Relaxed structures: Y2V2O7

Hydrostatic pressure was applied to Y2V2O7. The atoms and the lattice relaxed at each pressure.

Y2V2O7 (Fd-3m), at 1.5 GPa, spin-polarized, relaxed in r2SCAN (VASP):
{"group": "Fd-3m", "origin": 2, "cell": {"a": 9.978}, "sites": [["O", "8b", 0.125, 0.125, 0.625], ["O", "48f", 0.0771, 0.375, 0.375], ["V", "16c", 0, 0, 0], ["Y", "16d", 0, 0, 0.5]]}

Y2V2O7 (Fd-3m), at 1.5 GPa, spin-polarized, relaxed in PBEsol (VASP):
{"group": "Fd-3m", "origin": 2, "cell": {"a": 9.925}, "sites": [["O", "8a", 0.125, 0.125, 0.125], ["O", "48f", 0.078, 0.375, 0.875], ["V", "16d", 0, 0, 0.5], ["Y", "16c", 0, 0, 0]]}

Y2V2O7 (Fd-3m), at 3 GPa, spin-polarized, relaxed in r2SCAN (VASP):
{"group": "Fd-3m", "origin": 2, "cell": {"a": 9.958}, "sites": [["O", "8a", 0.125, 0.125, 0.125], ["O", "48f", 0.08, 0.375, 0.875], ["V", "16d", 0, 0, 0.5], ["Y", "16c", 0, 0, 0]]}

Y2V2O7 (Fd-3m), at 3 GPa, spin-polarized, relaxed in PBEsol (VASP):
{"group": "Fd-3m", "origin": 2, "cell": {"a": 9.902}, "sites": [["O", "8b", 0.125, 0.125, 0.625], ["O", "48f", 0.0782, 0.375, 0.375], ["V", "16c", 0, 0, 0], ["Y", "16d", 0, 0, 0.5]]}

Y2V2O7 (Fd-3m), at 4.5 GPa, spin-polarized, relaxed in PBEsol (VASP):
{"group": "Fd-3m", "origin": 2, "cell": {"a": 9.88}, "sites": [["O", "8b", 0.125, 0.125, 0.625], ["O", "48f", 0.0783, 0.375, 0.375], ["V", "16c", 0, 0, 0], ["Y", "16d", 0, 0, 0.5]]}

Y2V2O7 (Fd-3m), at 6 GPa, spin-polarized, relaxed in r2SCAN (GPAW):
{"group": "Fd-3m", "origin": 2, "cell": {"a": 9.912}, "sites": [["O", "8b", 0.125, 0.125, 0.625], ["O", "48f", 0.078, 0.375, 0.375], ["V", "16c", 0, 0, 0], ["Y", "16d", 0, 0, 0.5]]}

Y2V2O7 (Fd-3m), at 6 GPa, spin-polarized, relaxed in PBEsol (VASP):
{"group": "Fd-3m", "origin": 2, "cell": {"a": 9.859}, "sites": [["O", "8b", 0.125, 0.125, 0.625], ["O", "48f", 0.0785, 0.375, 0.375], ["V", "16c", 0, 0, 0], ["Y", "16d", 0, 0, 0.5]]}
